Relaxed structures from a DFT study of Ru on Li's site in LiTaO3 (R3c)

They can include metastable forms and reference structures, such as a clean host or a free molecule. Learned potentials proposed many of the starting structures, and made any amorphous part.

A periodic cell (Li15O48RuTa16, charge +4, net moment 3 μB), relaxed in DD-RSH-CAM:
80
Lattice="5.1374 -8.8982 0 -5.1374 -8.8982 0 -5.1374 -2.9661 -9.201" pbc="T T T"
Li -7.635 -16.267 -9.192
Li -2.642 -16.278 -9.195
Ru 0.004 -11.865 -8.916
Ta -5.138 -14.829 -8.465
Ta -7.561 -10.327 -8.513
Ta -2.686 -10.284 -8.51
Ta -5.161 -6.086 -8.515
O -4.256 -19.58 -7.622
O -1.46 -11.694 -7.619
O -4.55 -4.315 -7.622
O -4.102 -16.11 -7.514
O -6.764 -15.079 -7.516
O -1.618 -15.057 -7.514
O -4.539 -13.287 -7.522
O -6.698 -11.667 -7.51
O -4.178 -10.604 -7.488
O -7.093 -8.869 -7.491
O -1.95 -8.858 -7.521
O -4.133 -7.217 -7.49
Li -5.147 -17.746 -6.944
Li -7.657 -13.359 -6.945
Li -2.603 -13.383 -6.949
Li -5.135 -8.899 -6.747
Ta -2.587 -16.319 -6.157
Ta -5.121 -11.883 -6.155
Ta -2.561 -7.395 -6.156
Ta 0.001 -11.867 -5.999
O -3.619 -17.61 -5.218
O -3.184 -14.791 -5.186
O -6.142 -13.157 -5.182
O -0.972 -13.199 -5.17
O -3.487 -12.125 -5.213
O -0.663 -10.35 -5.175
O -5.721 -10.338 -5.227
O -3.589 -8.684 -5.223
O -6.093 -7.662 -5.221
O -0.943 -7.64 -5.182
O -3.162 -5.852 -5.219
O -3.493 -3.143 -5.172
Li -5.136 -14.83 -4.685
Li -2.653 -10.375 -4.626
Li -7.652 -10.312 -4.63
Li -5.097 -6.011 -4.63
Ta -2.581 -13.414 -3.875
Ta -5.138 -8.898 -3.88
Ta -0.048 -8.858 -3.876
Ta -2.509 -4.428 -3.874
O -1.638 -18.037 -2.941
O -1.57 -14.657 -2.853
O -4.203 -13.578 -2.894
O 0.966 -13.566 -2.889
O -1.954 -11.845 -2.894
O -4.105 -10.192 -2.937
O 0.994 -10.177 -2.889
O -1.632 -9.107 -2.856
O -4.528 -7.354 -2.942
O 0.617 -7.364 -2.895
O -1.549 -5.746 -2.892
O -1.929 -2.924 -2.86
Li -2.557 -16.351 -2.393
Li -5.112 -11.837 -2.4
Li -2.603 -7.406 -2.4
Li 0.001 -11.864 -2.245
Ta -2.553 -10.493 -1.652
Ta 0.003 -5.935 -1.652
Ta 0.089 -14.766 -1.647
Ta 2.471 -10.34 -1.65
O -0.848 -16.308 -0.559
O -0.579 -13.33 -0.606
O -3.615 -11.678 -0.619
O 1.569 -11.631 -0.602
O -0.981 -10.621 -0.603
O -3.424 -8.899 -0.561
O 1.978 -8.817 -0.626
O -1.002 -7.259 -0.619
O -3.485 -6.189 -0.619
O 1.648 -6.139 -0.616
O -0.643 -4.398 -0.622
O -0.86 -1.484 -0.558
Li 0.014 -8.981 0.001

A periodic cell (Li15O48RuTa16, charge +3, net moment 2 μB), relaxed in DD-RSH-CAM:
80
Lattice="5.1374 -8.8982 0 -5.1374 -8.8982 0 -5.1374 -2.9661 -9.201" pbc="T T T"
Li -7.65 -16.273 -9.189
Li -2.638 -16.293 -9.189
Ru 0.01 -11.828 -8.901
Ta -5.137 -14.828 -8.47
Ta -7.577 -10.346 -8.518
Ta -2.675 -10.306 -8.498
Ta -5.176 -6.06 -8.537
O -4.235 -19.548 -7.594
O -1.508 -11.696 -7.589
O -4.549 -4.3 -7.642
O -4.107 -16.112 -7.516
O -6.761 -15.073 -7.517
O -1.62 -15.061 -7.516
O -4.536 -13.287 -7.524
O -6.694 -11.671 -7.509
O -4.19 -10.601 -7.492
O -7.095 -8.869 -7.503
O -1.959 -8.854 -7.523
O -4.132 -7.194 -7.498
Li -5.144 -17.749 -6.93
Li -7.673 -13.359 -6.94
Li -2.599 -13.376 -6.939
Li -5.139 -8.889 -6.767
Ta -2.584 -16.316 -6.161
Ta -5.127 -11.882 -6.156
Ta -2.56 -7.4 -6.162
Ta -0.011 -11.858 -6.025
O -3.612 -17.611 -5.222
O -3.177 -14.787 -5.195
O -6.146 -13.161 -5.189
O -0.978 -13.192 -5.179
O -3.494 -12.119 -5.214
O -5.729 -10.34 -5.224
O -0.66 -10.346 -5.177
O -3.59 -8.688 -5.226
O -6.09 -7.661 -5.223
O -0.945 -7.645 -5.191
O -3.169 -5.857 -5.224
O -3.504 -3.157 -5.187
Li -5.132 -14.836 -4.673
Li -2.642 -10.375 -4.597
Li -7.666 -10.326 -4.606
Li -5.106 -6.001 -4.619
Ta -2.575 -13.39 -3.866
Ta -5.138 -8.9 -3.879
Ta -0.026 -8.878 -3.866
Ta -2.525 -4.44 -3.876
O -1.632 -18.035 -2.936
O -1.57 -14.655 -2.861
O -4.204 -13.574 -2.898
O 0.958 -13.572 -2.896
O -1.959 -11.836 -2.907
O -4.106 -10.191 -2.937
O 1.011 -10.171 -2.894
O -1.623 -9.113 -2.871
O -4.528 -7.355 -2.94
O 0.622 -7.361 -2.903
O -1.553 -5.749 -2.896
O -1.942 -2.929 -2.884
Li -2.557 -16.354 -2.368
Li -5.119 -11.829 -2.371
Li -2.603 -7.421 -2.371
Li 0.002 -11.851 -2.256
Ta 0.073 -14.778 -1.633
Ta -2.564 -10.452 -1.618
Ta 2.527 -10.359 -1.61
Ta 0.009 -5.942 -1.648
O -0.866 -16.268 -0.558
O -0.587 -13.328 -0.607
O -3.601 -11.687 -0.624
O 1.564 -11.646 -0.607
O -0.965 -10.624 -0.61
O -3.317 -8.892 -0.591
O 1.977 -8.821 -0.629
O -0.991 -7.253 -0.619
O -3.485 -6.181 -0.625
O 1.647 -6.147 -0.617
O -0.641 -4.408 -0.623
O -0.894 -1.583 -0.594
Li 0.02 -8.976 -0.004

A periodic cell (Li15O48RuTa16, charge +2, net moment 1 μB), relaxed in DD-RSH-CAM:
80
Lattice="5.1374 -8.8982 0 -5.1374 -8.8982 0 -5.1374 -2.9661 -9.201" pbc="T T T"
Li -7.663 -16.286 -9.188
Li -2.61 -16.305 -9.182
Li -5.117 -11.914 -9.194
Ru -0.02 -11.836 -8.861
Ta -5.139 -14.829 -8.476
Ta -7.615 -10.358 -8.521
Ta -2.64 -10.327 -8.494
Ta -5.152 -6.031 -8.51
O -4.236 -19.52 -7.573
O -4.51 -4.359 -7.584
O -4.11 -16.108 -7.513
O -6.761 -15.076 -7.518
O -1.614 -15.062 -7.513
O -4.541 -13.288 -7.524
O -6.701 -11.663 -7.508
O -1.564 -11.7 -7.527
O -4.195 -10.602 -7.506
O -7.102 -8.862 -7.514
O -1.953 -8.859 -7.517
O -4.127 -7.215 -7.499
Li -5.139 -17.754 -6.899
Li -7.675 -13.362 -6.914
Li -2.605 -13.381 -6.91
Li -5.144 -8.9 -6.809
Ta -2.577 -16.318 -6.166
Ta -5.131 -11.875 -6.164
Ta -2.557 -7.41 -6.16
Ta -0.012 -11.874 -6.059
O -3.601 -17.61 -5.22
O -3.172 -14.784 -5.208
O -6.152 -13.154 -5.2
O -0.98 -13.191 -5.173
O -3.501 -12.113 -5.215
O -0.639 -10.353 -5.179
O -5.732 -10.336 -5.222
O -3.58 -8.695 -5.216
O -6.084 -7.658 -5.221
O -0.936 -7.649 -5.2
O -3.165 -5.869 -5.221
O -3.509 -3.166 -5.189
Li -5.13 -14.831 -4.643
Li -2.616 -10.383 -4.585
Li -7.675 -10.342 -4.598
Li -5.108 -5.986 -4.6
Ta -2.574 -13.374 -3.864
Ta -5.137 -8.899 -3.875
Ta -0.014 -8.884 -3.865
Ta -2.542 -4.443 -3.869
O -1.629 -18.034 -2.931
O -1.571 -14.645 -2.871
O -4.205 -13.575 -2.904
O 0.953 -13.574 -2.907
O -1.963 -11.827 -2.913
O -4.109 -10.19 -2.93
O 1.017 -10.176 -2.896
O -1.618 -9.116 -2.885
O -4.528 -7.355 -2.939
O 0.622 -7.362 -2.902
O -1.552 -5.746 -2.898
O -1.94 -2.927 -2.885
Li -2.552 -16.344 -2.33
Li -0.003 -11.856 -2.273
Li -5.112 -11.844 -2.345
Li -2.599 -7.422 -2.339
Ta 0.045 -14.802 -1.609
Ta -2.57 -10.419 -1.597
Ta 2.542 -10.366 -1.599
Ta 0.01 -5.935 -1.625
O -0.933 -16.188 -0.592
O -0.59 -13.313 -0.614
O -3.597 -11.685 -0.625
O 1.569 -11.651 -0.604
O -0.956 -10.62 -0.613
O -3.249 -8.868 -0.613
O 1.972 -8.826 -0.631
O -0.995 -7.238 -0.613
O -3.487 -6.165 -0.628
O 1.635 -6.145 -0.608
O -0.626 -4.396 -0.622
O -0.909 -1.599 -0.581

A periodic cell (Li15O48RuTa16, charge +1), relaxed in DD-RSH-CAM:
80
Lattice="5.1374 -8.8982 0 -5.1374 -8.8982 0 -5.1374 -2.9661 -9.201" pbc="T T T"
Li -7.694 -16.308 -9.193
Li -2.573 -16.315 -9.194
Li -5.131 -11.875 -9.194
Ru 0.009 -11.861 -8.82
Ta -5.137 -14.831 -8.493
Ta -7.699 -10.378 -8.505
Ta -2.586 -10.375 -8.503
Ta -5.135 -5.948 -8.503
O -4.235 -19.425 -7.489
O -4.106 -16.101 -7.523
O -6.756 -15.084 -7.529
O -1.601 -15.044 -7.517
O -4.549 -13.293 -7.533
O -6.717 -11.657 -7.512
O -1.598 -11.744 -7.492
O -4.191 -10.621 -7.529
O -1.953 -8.878 -7.521
O -7.102 -8.849 -7.535
O -4.116 -7.216 -7.525
O -4.429 -4.409 -7.495
Li -5.152 -17.733 -6.877
Li -7.644 -13.369 -6.879
Li -2.614 -13.392 -6.883
Li -5.139 -8.901 -6.889
Ta -2.56 -16.33 -6.192
Ta -5.13 -11.858 -6.187
Ta -2.578 -7.418 -6.188
Ta 0.001 -11.867 -6.094
O -3.594 -17.593 -5.219
O -3.163 -14.778 -5.231
O -0.978 -13.176 -5.172
O -6.159 -13.15 -5.225
O -3.513 -12.111 -5.219
O -0.64 -10.354 -5.175
O -5.74 -10.331 -5.234
O -3.585 -8.704 -5.227
O -6.077 -7.651 -5.228
O -0.941 -7.659 -5.225
O -3.158 -5.88 -5.224
O -3.507 -3.158 -5.172
Li -5.134 -14.832 -4.626
Li -2.604 -10.387 -4.601
Li -7.685 -10.347 -4.601
Li -5.111 -5.964 -4.604
Ta -2.578 -13.378 -3.881
Ta -5.137 -8.899 -3.887
Ta -0.019 -8.881 -3.877
Ta -2.546 -4.444 -3.877
O -1.632 -18.035 -2.942
O -1.572 -14.649 -2.888
O -4.197 -13.583 -2.91
O 0.954 -13.581 -2.921
O -1.963 -11.826 -2.925
O -4.112 -10.19 -2.938
O 1.013 -10.176 -2.915
O -1.627 -9.107 -2.892
O -4.527 -7.359 -2.945
O 0.611 -7.363 -2.912
O -1.547 -5.739 -2.905
O -1.934 -2.929 -2.895
Li -2.57 -16.335 -2.321
Li -5.116 -11.86 -2.322
Li 0 -11.866 -2.306
Li -2.585 -7.404 -2.324
Ta 0.025 -14.811 -1.61
Ta -2.557 -10.42 -1.616
Ta 2.541 -10.375 -1.611
Ta 0 -5.936 -1.583
O -0.965 -16.15 -0.61
O -0.601 -13.306 -0.63
O -3.59 -11.681 -0.64
O 1.561 -11.664 -0.623
O -0.949 -10.614 -0.625
O -3.222 -8.877 -0.615
O 1.962 -8.838 -0.644
O -1.018 -7.225 -0.607
O -3.497 -6.166 -0.639
O 1.633 -6.167 -0.608
O -0.604 -4.396 -0.614
O -0.937 -1.656 -0.606

A periodic cell (Li15O48RuTa16, net moment 1 μB), relaxed in DD-RSH-CAM:
80
Lattice="5.1374 -8.8982 0 -5.1374 -8.8982 0 -5.1374 -2.9661 -9.201" pbc="T T T"
Li -5.158 -11.849 -9.194
Li -7.687 -7.434 -9.189
Ru -0.027 -11.847 -8.78
Ta -5.146 -14.83 -8.501
Ta -7.771 -10.409 -8.511
Ta -2.559 -10.43 -8.452
Ta -5.126 -5.903 -8.504
O -4.113 -16.094 -7.521
O -6.758 -15.078 -7.528
O -1.592 -15.028 -7.512
O -4.567 -13.294 -7.529
O -6.761 -11.659 -7.499
O -4.246 -10.605 -7.532
O -1.953 -8.886 -7.509
O -7.116 -8.839 -7.541
O -4.115 -7.214 -7.525
O -4.403 -4.422 -7.466
O -4.251 -19.384 -7.445
O -1.779 -11.709 -7.268
Li -5.157 -8.897 -6.952
Li -0.022 -8.816 -6.861
Li -7.649 -13.367 -6.844
Li -2.664 -13.417 -6.838
Ta -2.548 -16.338 -6.214
Ta -5.149 -11.843 -6.197
Ta -2.587 -7.426 -6.199
Ta -0.038 -11.869 -6.119
O -3.579 -17.59 -5.22
O -3.168 -14.775 -5.241
O -0.981 -13.194 -5.156
O -6.185 -13.149 -5.234
O -3.56 -12.114 -5.193
O -5.766 -10.332 -5.22
O -0.621 -10.349 -5.156
O -3.583 -8.71 -5.223
O -0.933 -7.654 -5.236
O -6.076 -7.646 -5.226
O -3.166 -5.898 -5.214
O -3.534 -3.171 -5.159
Li -2.577 -19.264 -4.612
Li -5.14 -14.816 -4.608
Li -2.583 -10.395 -4.618
Li -5.114 -5.958 -4.6
Ta -2.583 -13.385 -3.887
Ta -5.144 -8.903 -3.885
Ta -0.006 -8.869 -3.893
Ta -2.558 -4.446 -3.88
O -1.631 -18.023 -2.926
O -1.584 -14.662 -2.883
O -4.191 -13.576 -2.905
O 0.942 -13.588 -2.912
O -1.943 -11.834 -2.943
O -4.117 -10.195 -2.936
O 1.021 -10.17 -2.908
O -1.618 -9.123 -2.942
O -4.529 -7.37 -2.934
O 0.61 -7.363 -2.903
O -1.554 -5.729 -2.902
O -1.941 -2.928 -2.893
Li -5.117 -11.877 -2.312
Li -0.001 -11.867 -2.326
Li -2.558 -7.422 -2.299
Li 2.549 -7.424 -2.278
Ta 0.006 -14.822 -1.605
Ta -2.539 -10.416 -1.637
Ta 2.535 -10.381 -1.607
Ta 0.009 -5.933 -1.553
O -3.017 -8.828 -0.709
O -1.005 -16.134 -0.602
O -0.611 -13.317 -0.623
O -3.577 -11.663 -0.631
O 1.57 -11.674 -0.618
O -0.923 -10.636 -0.649
O 1.955 -8.855 -0.61
O -1.004 -7.179 -0.569
O -3.513 -6.155 -0.628
O 1.622 -6.171 -0.587
O -0.592 -4.38 -0.606
O -0.947 -1.669 -0.605
Li 2.559 -4.462 -0.002

A periodic cell (Li15O48RuTa16, charge -1), relaxed in DD-RSH-CAM:
80
Lattice="5.1374 -8.8982 0 -5.1374 -8.8982 0 -5.1374 -2.9661 -9.201" pbc="T T T"
Li -2.557 -7.525 -9.154
Li -7.687 -7.44 -9.2
Li -5.088 -11.787 -9.132
Ru -0.033 -11.763 -8.801
Ta -5.149 -14.827 -8.5
Ta -7.752 -10.409 -8.542
Ta -5.128 -5.944 -8.531
Ta -2.404 -10.536 -8.385
O -7.096 -8.838 -7.551
O -4.241 -19.35 -7.477
O -4.105 -16.097 -7.519
O -6.759 -15.078 -7.522
O -1.583 -15.022 -7.51
O -4.566 -13.315 -7.504
O -6.791 -11.665 -7.501
O -4.279 -10.661 -7.529
O -1.935 -8.871 -7.52
O -4.114 -7.22 -7.539
O -4.458 -4.379 -7.525
Li -5.124 -8.936 -7.071
Li -5.138 -17.705 -6.853
Li -2.698 -13.441 -6.765
O -2.047 -11.504 -6.764
Li -2.564 -4.442 -6.836
Ta -0.141 -11.852 -6.252
Ta -2.531 -16.343 -6.209
Ta -5.167 -11.819 -6.208
Ta -2.577 -7.434 -6.193
O -6.242 -13.168 -5.267
O -3.544 -17.581 -5.207
O -3.173 -14.791 -5.232
O -1.027 -13.214 -5.189
O -5.804 -10.329 -5.202
O -0.518 -10.291 -5.161
O -3.568 -8.743 -5.239
O -6.059 -7.634 -5.217
O -0.93 -7.631 -5.224
O -3.2 -5.931 -5.215
O -3.587 -3.216 -5.189
O -3.702 -12.171 -5.074
Li -2.53 -10.497 -5.028
Li 2.495 -10.417 -4.673
Li -5.119 -5.937 -4.631
Li -0.045 -5.89 -4.59
Ta -2.561 -13.393 -3.887
Ta -5.143 -8.911 -3.884
Ta -0.005 -8.881 -3.892
Ta -2.575 -4.419 -3.932
O -1.916 -11.836 -2.954
O -1.609 -18.002 -2.884
O -1.579 -14.675 -2.872
O -4.165 -13.58 -2.864
O 0.922 -13.58 -2.917
O -4.133 -10.194 -2.907
O 1.035 -10.151 -2.877
O -1.594 -9.105 -2.925
O -4.513 -7.377 -2.934
O 0.635 -7.349 -2.896
O -1.546 -5.702 -2.929
O -1.952 -2.914 -2.905
Li -5.122 -11.891 -2.366
Li 0.012 -11.853 -2.362
Li -2.541 -7.407 -2.317
Li 2.552 -7.397 -2.191
Ta -2.533 -10.423 -1.659
Ta 0.032 -14.807 -1.626
Ta 2.556 -10.377 -1.597
Ta 0.062 -5.954 -1.569
O -0.916 -10.652 -0.65
O -2.996 -8.832 -0.724
O -0.977 -16.131 -0.595
O -0.602 -13.332 -0.612
O -3.562 -11.652 -0.625
O 1.588 -11.678 -0.61
O -0.994 -7.171 -0.567
O 1.637 -6.21 -0.582
O -3.489 -6.142 -0.649
O -0.589 -4.367 -0.613
O -0.928 -1.632 -0.583
O 1.979 -8.877 -0.545

A periodic cell (Li15O48RuTa16, net moment 1 μB), relaxed in DD-RSH-CAM:
80
Lattice="5.1374 -8.8982 0 -5.1374 -8.8982 0 -5.1374 -2.9661 -9.201" pbc="T T T"
Li -5.153 -11.854 -9.195
Li -7.673 -7.419 -9.188
Li -2.579 -7.426 -9.198
Ru 0.073 -11.813 -8.809
Ta -5.137 -14.83 -8.504
Ta -7.79 -10.396 -8.47
Ta -2.566 -10.397 -8.512
Ta -5.126 -5.889 -8.51
O -4.106 -16.088 -7.519
O -6.752 -15.087 -7.532
O -1.583 -15.017 -7.512
O -4.547 -13.294 -7.54
O -6.734 -11.66 -7.51
O -1.597 -11.749 -7.495
O -4.194 -10.626 -7.538
O -1.947 -8.894 -7.521
O -7.082 -8.816 -7.541
O -4.107 -7.22 -7.535
O -4.39 -4.422 -7.464
O -4.134 -19.276 -7.258
Li -7.64 -13.379 -6.87
Li -2.599 -13.381 -6.868
Li -5.14 -8.897 -6.949
Li -0.027 -8.787 -6.836
Ta -2.541 -16.338 -6.21
Ta -5.142 -11.857 -6.199
Ta -2.591 -7.428 -6.208
Ta 0.021 -11.832 -6.128
O -3.573 -17.556 -5.188
O -3.154 -14.764 -5.243
O -6.159 -13.167 -5.241
O -0.99 -13.143 -5.182
O -3.529 -12.097 -5.222
O -5.75 -10.334 -5.238
O -0.656 -10.348 -5.16
O -3.582 -8.716 -5.229
O -0.94 -7.661 -5.239
O -6.066 -7.638 -5.222
O -3.167 -5.899 -5.23
O -3.509 -3.186 -5.167
Li -2.568 -19.264 -4.619
Li -5.122 -14.842 -4.612
Li -2.595 -10.396 -4.61
Li -5.126 -5.93 -4.62
Ta -2.584 -13.38 -3.901
Ta -5.14 -8.897 -3.888
Ta -0.021 -8.882 -3.885
Ta -2.547 -4.462 -3.895
O -1.632 -18.035 -2.941
O -1.563 -14.645 -2.906
O -4.19 -13.586 -2.918
O 0.951 -13.59 -2.926
O -1.963 -11.819 -2.927
O -4.125 -10.193 -2.935
O 0.999 -10.196 -2.935
O -1.632 -9.102 -2.896
O -4.519 -7.373 -2.931
O 0.609 -7.376 -2.909
O -1.55 -5.746 -2.904
O -1.954 -2.935 -2.946
Li -0.004 -11.876 -2.328
Li -2.568 -7.413 -2.276
Li 2.57 -7.429 -2.305
Li -0.013 -2.98 -2.297
Ta 0.022 -14.808 -1.615
Ta -2.556 -10.42 -1.629
Ta 2.536 -10.398 -1.628
Ta -0.011 -5.954 -1.563
O -0.989 -1.849 -0.694
O -0.983 -16.129 -0.627
O -0.616 -13.309 -0.634
O -3.572 -11.681 -0.633
O 1.533 -11.684 -0.645
O -0.954 -10.607 -0.626
O 1.971 -8.866 -0.636
O -3.181 -8.85 -0.639
O -1.023 -7.213 -0.59
O 1.639 -6.187 -0.611
O -3.509 -6.148 -0.616
O -0.574 -4.433 -0.586

A periodic cell (Li15O48RuTa16, charge +5, net moment 2 μB), relaxed in HSE06:
80
Lattice="5.1374 -8.8982 0 -5.1374 -8.8982 0 -5.1374 -2.9661 -9.201" pbc="T T T"
Li -5.142 -11.955 -9.19
Ru 0.001 -11.915 -8.966
Ta -5.137 -14.845 -8.486
Ta -7.557 -10.309 -8.508
Ta -2.691 -10.277 -8.549
Ta -5.13 -6.142 -8.51
O -4.258 -19.593 -7.63
O -1.415 -11.684 -7.649
O -4.532 -4.355 -7.634
O -4.106 -16.142 -7.539
O -6.783 -15.085 -7.549
O -1.62 -15.042 -7.544
O -4.525 -13.296 -7.546
O -6.707 -11.689 -7.534
O -4.181 -10.605 -7.515
O -7.043 -8.866 -7.497
O -1.923 -8.87 -7.544
O -4.142 -7.302 -7.503
Li -5.143 -17.775 -7.005
Li -7.649 -13.37 -6.99
Li -2.608 -13.405 -6.983
Li -5.123 -8.937 -6.741
Ta -2.585 -16.331 -6.184
Ta -5.11 -11.897 -6.182
Ta -2.561 -7.407 -6.18
Ta 0.023 -11.873 -6.016
O -5.722 -10.343 -5.254
O -3.609 -17.633 -5.237
O -3.211 -14.796 -5.223
O -6.128 -13.178 -5.2
O -0.957 -13.224 -5.195
O -3.47 -12.12 -5.236
O -0.682 -10.357 -5.206
O -3.576 -8.707 -5.232
O -6.089 -7.655 -5.232
O -0.928 -7.623 -5.206
O -3.172 -5.86 -5.245
O -3.463 -3.127 -5.187
Li -5.139 -14.825 -4.719
Li -2.651 -10.387 -4.718
Li -7.633 -10.312 -4.737
Li -5.087 -6.023 -4.654
Ta -2.579 -13.459 -3.923
Ta -5.142 -8.907 -3.899
Ta -0.073 -8.848 -3.925
Ta -2.503 -4.434 -3.903
O -1.661 -18.048 -2.966
O -4.51 -7.364 -2.96
O -1.574 -14.69 -2.881
O -4.204 -13.586 -2.925
O 0.962 -13.565 -2.917
O -1.915 -11.877 -2.917
O -4.122 -10.217 -2.936
O 0.926 -10.235 -2.925
O -1.659 -9.101 -2.877
O 0.633 -7.392 -2.909
O -1.554 -5.771 -2.917
O -1.907 -2.937 -2.859
Li -5.1 -11.883 -2.521
Li -2.599 -7.403 -2.46
Li -2.558 -16.358 -2.443
Li -0.013 -11.925 -2.254
Ta 0.099 -14.771 -1.678
Ta -2.521 -10.551 -1.729
Ta 2.383 -10.354 -1.741
Ta -0.006 -5.952 -1.677
O -0.843 -16.343 -0.599
O -0.596 -13.334 -0.642
O -3.632 -11.667 -0.633
O 1.568 -11.657 -0.627
O -0.986 -10.616 -0.619
O -3.514 -8.865 -0.571
O 1.984 -8.844 -0.635
O -1.005 -7.28 -0.634
O -3.483 -6.186 -0.622
O 1.663 -6.131 -0.649
O -0.652 -4.408 -0.645
O -0.856 -1.411 -0.554
Li -2.474 -13.318 -0.026
Li 2.506 -13.298 -0.041

A periodic cell (Li15O48RuTa16, charge +5, net moment 2 μB), relaxed in DD-RSH-CAM:
80
Lattice="5.1374 -8.8982 0 -5.1374 -8.8982 0 -5.1374 -2.9661 -9.201" pbc="T T T"
Li -5.136 -11.973 -9.193
Ru 0.069 -11.812 -8.888
Ta -5.139 -14.844 -8.495
Ta -7.51 -10.311 -8.549
Ta -2.679 -10.303 -8.543
Ta -5.118 -6.144 -8.5
O -4.237 -19.57 -7.63
O -1.606 -15.04 -7.551
O -1.426 -11.705 -7.639
O -4.543 -4.32 -7.638
O -4.098 -16.119 -7.539
O -6.776 -15.107 -7.549
O -4.545 -13.307 -7.542
O -6.689 -11.668 -7.536
O -4.162 -10.63 -7.514
O -7.061 -8.868 -7.502
O -1.941 -8.888 -7.534
O -4.132 -7.297 -7.493
Li -5.148 -17.755 -7.019
Li -7.636 -13.368 -7.003
Li -2.619 -13.414 -6.972
Li -5.123 -8.948 -6.741
Ta -2.585 -16.333 -6.189
Ta -5.109 -11.898 -6.185
Ta -2.562 -7.414 -6.18
Ta -0.008 -11.895 -5.996
O -5.705 -10.347 -5.258
O -3.621 -17.618 -5.242
O -3.18 -14.798 -5.215
O -6.141 -13.163 -5.202
O -0.966 -13.223 -5.165
O -3.484 -12.136 -5.229
O -0.68 -10.36 -5.208
O -3.583 -8.696 -5.225
O -6.097 -7.669 -5.232
O -0.937 -7.627 -5.207
O -3.163 -5.873 -5.24
O -3.488 -3.147 -5.188
Li -7.634 -10.315 -4.767
Li -5.133 -14.815 -4.732
Li -2.667 -10.393 -4.722
Li -5.09 -6.034 -4.646
Ta -2.574 -13.445 -3.902
Ta -5.149 -8.909 -3.899
Ta -0.086 -8.839 -3.936
Ta -2.508 -4.442 -3.908
O -1.669 -18.065 -2.976
O -4.533 -7.371 -2.951
O -1.569 -14.673 -2.869
O -4.203 -13.602 -2.924
O 0.97 -13.579 -2.914
O -1.972 -11.865 -2.894
O -4.147 -10.203 -2.922
O 0.9 -10.233 -2.942
O -1.659 -9.11 -2.887
O 0.618 -7.399 -2.913
O -1.545 -5.756 -2.913
O -1.927 -2.939 -2.87
Li -5.104 -11.904 -2.552
Li -2.553 -16.355 -2.457
Li -2.603 -7.405 -2.464
Li -0.048 -11.938 -2.264
Ta 2.352 -10.359 -1.784
Ta 0.107 -14.775 -1.672
Ta -2.552 -10.498 -1.698
Ta 0.015 -5.943 -1.684
O -0.817 -16.314 -0.554
O -0.578 -13.339 -0.638
O -3.672 -11.633 -0.624
O 1.554 -11.639 -0.638
O -1.008 -10.631 -0.616
O -3.422 -8.871 -0.564
O 2.021 -8.868 -0.647
O -0.974 -7.275 -0.643
O -3.469 -6.183 -0.632
O 1.662 -6.162 -0.646
O -0.622 -4.414 -0.629
O -0.868 -1.441 -0.569
Li 2.508 -13.282 -0.055
Li -2.468 -13.322 -0.043
